Relaxed structures: In2AlGaP2As2

In In2AlGaP2As2, every P atom was replaced by N or Sb. Each began in the structure of In2AlGaP2As2, and the atoms and the lattice relaxed within its symmetry.

In2AlGaN2As2 (Fmm2), relaxed in PBEsol:
{"group": "Fmm2", "cell": {"a": 6.712, "b": 7.87, "c": 11.088}, "sites": [["Al", "4a", 0, 0, 0.7811], ["As", "8c", 0, 0.2468, 0.6463], ["Ga", "4a", 0, 0, 0.272], ["In", "8b", 0.25, 0.25, 0.4611], ["N", "8d", 0.2471, 0, 0.8661]]}
